Computed properties of CsRbCdSnCl6 (R3)

CsRbCdSnCl6 was derived from Rb2CdSnCl6 (R-3) by replacing 50% of the Rb by K in an ordered pattern, then replacing K by Cs.

The geometry is from r2SCAN (our DFT code, 500 eV cutoff) under symmetry constraints. Single-point runs followed with the hybrid HSE06 (our DFT code). Values from PBEsol (our DFT code) follow a separate relaxation.

Computing times, on virtual CPUs of a shared AMD EPYC server
Method | k-points | One run
r2SCAN (our DFT code) | 4×4×4 | 62 s on 1 CPU
PBEsol (our DFT code) | 4×4×4 | 32 s on 1 CPU
r2SCAN+rVV10 (our DFT code) | 4×4×4 | 51 s on 1 CPU
HSE06 (our DFT code) | 3×3×3 | 47 s on 2 CPUs
DD-r2SCANH (VASP) | 3×3×3 | not given
HSE06+BSE (VASP) | 4×4×4 | not given
One run is the wall time to compute the 10-atom cell from scratch, at fixed geometry with those k-points, plus any analysis of its bands, orbitals and charges, which differs between methods. One run of DD-r2SCANH (VASP) leaves out the run for its permittivity. The time of a method with +BSE in its name includes its semilocal bands and screening, but not the run whose gap it borrows.

The crystal is trigonal (R3). Its primitive cell in extended XYZ format, in Å:
10
Lattice="3.8276 2.2099 6.131 -3.8276 2.2099 6.131 0 -4.4197 6.131" pbc="T T T"
Cl 2.195 0.782 7.619
Cl -2.128 -0.891 10.747
Cl -1.775 1.51 7.619
Cl 1.836 -1.397 10.747
Cl -0.42 -2.292 7.619
Cl 0.292 2.288 10.747
Cs 0 0 4.594
Rb 0 0 13.877
Cd 0 0 0.008
Sn 0 0 9.192

Property | Method and value
Band gap (eV) | r2SCAN gives 2.31, HSE06 gives 2.81, PBEsol gives 1.83
Formation energy (eV/atom) | r2SCAN gives −1.695, PBEsol gives −1.507
Volume per atom (Å³) | r2SCAN gives 31.12, PBEsol gives 30.19
Harmonic-mean electron mass (m_e) | r2SCAN gives 0.358, PBEsol gives 0.351
Harmonic-mean hole mass (m_e) | r2SCAN gives 0.68, PBEsol gives 0.65
Long-wavelength refractive index | r2SCAN gives 1.88, PBEsol gives 1.99

In r2SCAN the gap is indirect; the valence edge is mainly Cl p and Sn s; the conduction edge is mainly Sn p and Cd s. The hybrid DD-r2SCANH in the program VASP disagrees on the band gap, giving 3.97 eV. Excitons were added by the Bethe-Salpeter equation (HSE06+BSE, in VASP), on r2SCAN bands moved rigidly to the gap of HSE06. The equation's k-mesh and limited bands can put its refractive index 5% off, or 10% near the absorption edge. HSE06's gap is often 1 to 3 eV too narrow in a wide-gap crystal, and about 1 eV in a thin film, which puts the excitons too low by as much, and an index up to 15% too high. In HSE06+BSE, the mean refractive index at 589 nm is 2.25.

At 0 K, r2SCAN finds a vibration that is very soft or unstable.